Crystal record: SnTaSe2Te2 (Cm)

This crystal was derived from HfTaSe2Te2 (Cm; itself made from HfSe2 by substitution) by replacing Hf by Sn.

Method
PBE+D3(BJ): plane-wave DFT, gave the structure
r2SCAN+D3(BJ): meta-GGA DFT, relaxed for itself

Computing times, on virtual CPUs of a shared Intel Xeon (Granite Rapids) server
Method | k-points | One run
PBE+D3(BJ) | 9×9×5 | 3 min on 8 CPUs
r2SCAN+D3(BJ) | 9×9×5 | 2 min on 8 CPUs
One run is the wall time to compute the 12-atom cell from scratch, at fixed geometry with those k-points, plus any analysis of its bands, orbitals and charges, which differs between methods.

The density of states is a broadened average over interpolated bands, and can be 20% or more from the value at the Fermi level itself. A review of the runs doubts the density of states, as the average over energy may be far from the value at the Fermi level itself, and can even change the other way.

Properties
Method | Formation energy (eV/atom) | Volume per atom (Å³) | Density of states within 0.4 eV of E_F (states/eV per atom)
PBE+D3(BJ) | −0.331 | 25.65 | 0.59
r2SCAN+D3(BJ) | −0.397 | 27.10 | 0.51

It has no band gap in PBE+D3(BJ), and the states at the Fermi level are mainly Te p and Ta d.

Structure
The crystal is monoclinic (Cm). Its primitive cell in extended XYZ format, in Å:
12
Lattice="12.9598 -1.8153 0.3345 12.9598 1.8153 0.3345 -1.4138 0 6.5039" pbc="T T T"
Se 0.717 0 4.814
Se 4.023 0 3.648
Se 20.581 0 3.494
Se 6.463 0 6.425
Te 17.812 0 0.673
Te 14.669 0 1.974
Te 9.931 0 5.277
Te 23.56 0 2.258
Sn 0.087 0 0.023
Sn 12.316 0 3.65
Ta 18.513 0 5.066
Ta 6.111 0 2.149